Relaxed structures: MgZnO2

In MgZnO2, every Mg atom was replaced by Cu or Cd. Each began in the structure of MgZnO2, and the atoms and the lattice relaxed within its symmetry.

CuZnO2 (P3m1), spin-polarized, relaxed in PBE (VASP):
{"group": "P3m1", "cell": {"a": 3.246, "c": 10.6}, "sites": [["Cu", "1a", 0, 0, 0.2518], ["Cu", "1c", "2/3", "1/3", 0.4987], ["O", "1a", 0, 0, 0.0617], ["O", "1a", 0, 0, 0.5573], ["O", "1c", "2/3", "1/3", 0.3115], ["O", "1c", "2/3", "1/3", 0.8104], ["Zn", "1a", 0, 0, 0.7472], ["Zn", "1c", "2/3", "1/3", 0.0007]]}

CdZnO2 (P3m1), relaxed in PBE (VASP):
{"group": "P3m1", "cell": {"a": 3.448, "c": 11.379}, "sites": [["Cd", "1a", 0, 0, 0.2334], ["Cd", "1c", "2/3", "1/3", 0.5085], ["O", "1a", 0, 0, 0.0366], ["O", "1a", 0, 0, 0.5881], ["O", "1c", "2/3", "1/3", 0.314], ["O", "1c", "2/3", "1/3", 0.8114], ["Zn", "1a", 0, 0, 0.7614], ["Zn", "1c", "2/3", "1/3", 0.9861]]}

CdZnO2 (P3m1), held on the lattice of MgZnO2, relaxed in PBE (VASP):
{"group": "P3m1", "cell": {"a": 3.298, "c": 10.435}, "sites": [["Cd", "1a", 0, 0, 0.2306], ["Cd", "1c", "2/3", "1/3", 0.511], ["O", "1a", 0, 0, 0.0273], ["O", "1a", 0, 0, 0.59], ["O", "1c", "2/3", "1/3", 0.3112], ["O", "1c", "2/3", "1/3", 0.808], ["Zn", "1a", 0, 0, 0.7704], ["Zn", "1c", "2/3", "1/3", 0.9909]]}
